Relaxed structures: Ti3MoSi4

The amount of Ge in Ti3MoSi4 was varied, by putting it in place of one Si atom (site 3 of 3) in cells of 32 and 16 atoms. In each cell the atoms and the lattice relaxed.

Ti3MoSi4 (Cmc21), relaxed in HSEsol:
{"group": "Cmc2_1", "cell": {"a": 7.269, "b": 9.804, "c": 6.302}, "sites": [["Mo", "4a", 0, 0.189, 0.3244], ["Si", "4a", 0, 0.0516, 0.9527], ["Si", "4a", 0, 0.4459, 0.4565], ["Si", "8b", 0.2492, 0.1968, 0.0445], ["Ti", "4a", 0, 0.3125, 0.8255], ["Ti", "8b", 0.2474, 0.4414, 0.1759]]}

Ti3MoSi4 (Cmc21), relaxed in HSE06:
{"group": "Cmc2_1", "cell": {"a": 7.308, "b": 9.86, "c": 6.351}, "sites": [["Mo", "4a", 0, 0.1888, 0.3243], ["Si", "4a", 0, 0.0517, 0.9527], ["Si", "4a", 0, 0.4455, 0.4564], ["Si", "8b", 0.2491, 0.1967, 0.0445], ["Ti", "4a", 0, 0.3128, 0.8255], ["Ti", "8b", 0.2473, 0.4414, 0.176]]}

Ge substituting for Si (site 3 of 3) in Ti3MoSi4 (Cmc21), 6.25% Ge, relaxed in r2SCAN:
32
Lattice="7.3373 0 0 -3.6687 -4.9566 -6.4113 3.6687 4.9497 -6.406" pbc="T T T"
Ti 1.888 0.581 -11.707
Ti 5.449 0.581 -11.707
Si 3.669 0.542 -9.886
Ge 7.337 0.467 -9.937
Si 1.845 1.961 -9.313
Si 5.493 1.961 -9.313
Ti 1.877 -0.592 -8.461
Ti 5.46 -0.592 -8.461
Ti 0 -3.095 -7.535
Mo 3.669 -3.08 -7.54
Ti 3.669 1.854 -7.519
Mo 7.337 1.873 -7.507
Si 0 -0.522 -6.708
Si 3.669 -0.547 -6.666
Si 3.669 4.444 -6.698
Si 7.337 4.4 -6.702
Si 1.831 -1.95 -6.126
Si 5.507 -1.95 -6.126
Si 5.501 3.009 -6.132
Si 9.174 3.009 -6.132
Ti 1.85 0.584 -5.274
Ti 5.487 0.584 -5.274
Mo 3.669 3.016 -4.377
Mo 0 -1.867 -4.35
Ti 3.669 -1.856 -4.323
Ti 7.337 3.098 -4.33
Si 3.669 0.535 -3.475
Si 7.337 0.514 -3.501
Si 1.827 1.948 -2.922
Si 5.511 1.948 -2.922
Ti 1.844 -0.579 -2.07
Ti 5.494 -0.579 -2.07

Ge substituting for Si (site 3 of 3) in Ti3MoSi4 (Cmc21), 6.25% Ge, relaxed in PBEsol:
32
Lattice="7.311 0 0 -3.6555 -4.938 -6.3639 3.6555 4.9308 -6.3583" pbc="T T T"
Ti 1.881 0.576 -11.619
Ti 5.43 0.576 -11.619
Ge 7.311 0.461 -9.866
Si 3.656 0.528 -9.812
Si 1.839 1.96 -9.242
Si 5.472 1.96 -9.242
Ti 1.867 -0.588 -8.402
Ti 5.444 -0.588 -8.402
Ti 0 -3.078 -7.479
Mo 3.656 -3.064 -7.483
Ti 3.656 1.853 -7.463
Mo 7.311 1.871 -7.457
Si 0 -0.512 -6.661
Si 7.311 4.394 -6.653
Si 3.656 -0.534 -6.619
Si 3.656 4.434 -6.649
Si 1.825 -1.95 -6.079
Si 5.486 -1.95 -6.079
Si 5.482 2.989 -6.084
Si 9.14 2.989 -6.084
Ti 1.842 0.58 -5.236
Ti 5.469 0.58 -5.236
Mo 0 -1.865 -4.315
Ti 3.656 -1.855 -4.291
Mo 3.656 3.004 -4.34
Ti 7.311 3.08 -4.297
Si 3.656 0.522 -3.451
Si 7.311 0.506 -3.476
Si 1.821 1.947 -2.898
Si 5.49 1.947 -2.898
Ti 1.837 -0.576 -2.056
Ti 5.474 -0.576 -2.056

Ge substituting for Si (site 3 of 3) in Ti3MoSi4 (Cmc21), 6.25% Ge, relaxed in HSEsol:
32
Lattice="7.283 0 0 -3.6415 -4.9133 -6.3163 3.6415 4.9043 -6.3094" pbc="T T T"
Ti 1.875 0.567 -11.534
Ti 5.408 0.567 -11.534
Ge 7.283 0.462 -9.792
Si 3.641 0.531 -9.742
Si 1.83 1.945 -9.169
Si 5.453 1.945 -9.169
Ti 1.866 -0.583 -8.341
Ti 5.417 -0.583 -8.341
Ti 0 -3.07 -7.419
Mo 3.642 -3.051 -7.421
Ti 3.641 1.835 -7.404
Mo 7.283 1.853 -7.389
Si 0 -0.519 -6.618
Si 3.641 -0.535 -6.568
Si 3.642 4.407 -6.602
Si 7.283 4.364 -6.607
Si 1.817 -1.938 -6.031
Si 5.466 -1.938 -6.031
Si 5.46 2.977 -6.036
Si 9.106 2.977 -6.036
Ti 1.835 0.573 -5.2
Ti 5.448 0.573 -5.2
Mo 0 -1.85 -4.277
Ti 3.641 -1.841 -4.255
Mo 3.642 2.989 -4.301
Ti 7.283 3.074 -4.261
Si 7.283 0.509 -3.456
Si 3.642 0.522 -3.425
Si 1.813 1.933 -2.873
Si 5.47 1.933 -2.873
Ti 1.827 -0.569 -2.045
Ti 5.456 -0.569 -2.045

Ge substituting for Si (site 3 of 3) in Ti3MoSi4 (Cmc21), 6.25% Ge, relaxed in HSE06:
32
Lattice="7.3227 0 0 -3.6614 -4.9419 -6.3661 3.6614 4.9327 -6.359" pbc="T T T"
Ti 1.888 0.571 -11.627
Ti 5.435 0.571 -11.627
Ge 7.323 0.463 -9.87
Si 3.661 0.539 -9.82
Si 1.84 1.956 -9.24
Si 5.483 1.956 -9.24
Ti 1.878 -0.588 -8.405
Ti 5.444 -0.588 -8.405
Ti 0 -3.091 -7.478
Mo 3.661 -3.07 -7.479
Ti 3.661 1.842 -7.463
Mo 7.323 1.862 -7.444
Si 0 -0.525 -6.67
Si 3.661 4.431 -6.655
Si 7.323 4.384 -6.66
Si 3.661 -0.543 -6.62
Si 1.827 -1.948 -6.078
Si 5.496 -1.948 -6.078
Si 5.489 2.996 -6.084
Si 9.157 2.996 -6.084
Ti 1.845 0.577 -5.241
Ti 5.478 0.577 -5.241
Mo 0 -1.857 -4.312
Ti 3.661 -1.848 -4.287
Mo 3.661 3.004 -4.34
Ti 7.323 3.095 -4.295
Si 3.661 0.53 -3.453
Si 7.323 0.513 -3.483
Si 1.822 1.943 -2.896
Si 5.501 1.943 -2.896
Ti 1.839 -0.573 -2.061
Ti 5.484 -0.573 -2.061

Ge substituting for Si (site 3 of 3) in Ti3MoSi4 (Cmc21), 12.5% Ge, relaxed in r2SCAN:
16
Lattice="-3.6748 -4.962 -0.0055 -3.6748 4.962 0.0055 0 -0.0071 -6.4215" pbc="T T T"
Si -5.513 -1.953 -6.145
Si -1.837 -1.953 -6.145
Ti -5.462 0.582 -5.309
Ti -1.888 0.582 -5.309
Mo -3.675 3.028 -4.393
Ti -3.675 -1.85 -4.336
Ge -3.675 -4.486 -3.541
Si -3.675 0.542 -3.482
Si -5.504 1.972 -2.908
Si -1.846 1.972 -2.908
Ti -5.475 -0.582 -2.058
Ti -1.875 -0.582 -2.058
Mo -3.675 -3.078 -1.098
Ti -3.675 1.858 -1.112
Si -3.675 -0.555 -0.278
Si -3.675 4.446 -0.294

Ge substituting for Si (site 3 of 3) in Ti3MoSi4 (Cmc21), 12.5% Ge, relaxed in PBEsol:
16
Lattice="-3.6643 -4.9431 -0.0056 -3.6643 4.9431 0.0056 0 -0.0073 -6.3689" pbc="T T T"
Si -5.496 -1.954 -6.093
Si -1.832 -1.954 -6.093
Ti -5.446 0.577 -5.264
Ti -1.883 0.577 -5.264
Ti -3.664 -1.851 -4.3
Mo -3.664 3.015 -4.35
Ge -3.664 -4.473 -3.515
Si -3.664 0.529 -3.453
Si -5.487 1.97 -2.882
Si -1.842 1.97 -2.882
Ti -5.462 -0.578 -2.045
Ti -1.867 -0.578 -2.045
Mo -3.664 -3.062 -1.094
Ti -3.664 1.857 -1.102
Si -3.664 -0.542 -0.278
Si -3.664 4.438 -0.293

Ge substituting for Si (site 3 of 3) in Ti3MoSi4 (Cmc21), 12.5% Ge, relaxed in HSEsol:
16
Lattice="-3.6475 -4.9177 -0.0073 -3.6475 4.9177 0.0073 0 -0.0096 -6.3227" pbc="T T T"
Si -5.472 -1.942 -6.047
Si -1.823 -1.942 -6.047
Ti -5.422 0.568 -5.231
Ti -1.873 0.568 -5.231
Ti -3.648 -1.832 -4.264
Mo -3.648 3.006 -4.311
Ge -3.648 -4.443 -3.492
Si -3.648 0.532 -3.432
Si -5.463 1.955 -2.857
Si -1.832 1.955 -2.857
Ti -5.432 -0.574 -2.034
Ti -1.863 -0.574 -2.034
Mo -3.648 -3.053 -1.077
Ti -3.648 1.839 -1.092
Si -3.648 -0.545 -0.278
Si -3.648 4.406 -0.298

Ge substituting for Si (site 3 of 3) in Ti3MoSi4 (Cmc21), 12.5% Ge, relaxed in HSE06:
16
Lattice="-3.6678 -4.9463 -0.0077 -3.6678 4.9463 0.0077 0 -0.0101 -6.3743" pbc="T T T"
Si -5.503 -1.952 -6.096
Si -1.833 -1.952 -6.096
Ti -5.45 0.572 -5.275
Ti -1.886 0.572 -5.275
Mo -3.668 3.02 -4.351
Ti -3.668 -1.839 -4.299
Ge -3.668 -4.471 -3.522
Si -3.668 0.539 -3.46
Si -5.494 1.966 -2.88
Si -1.841 1.966 -2.88
Ti -5.462 -0.578 -2.049
Ti -1.874 -0.578 -2.049
Mo -3.668 -3.072 -1.082
Ti -3.668 1.847 -1.101
Si -3.668 -0.553 -0.281
Si -3.668 4.429 -0.3
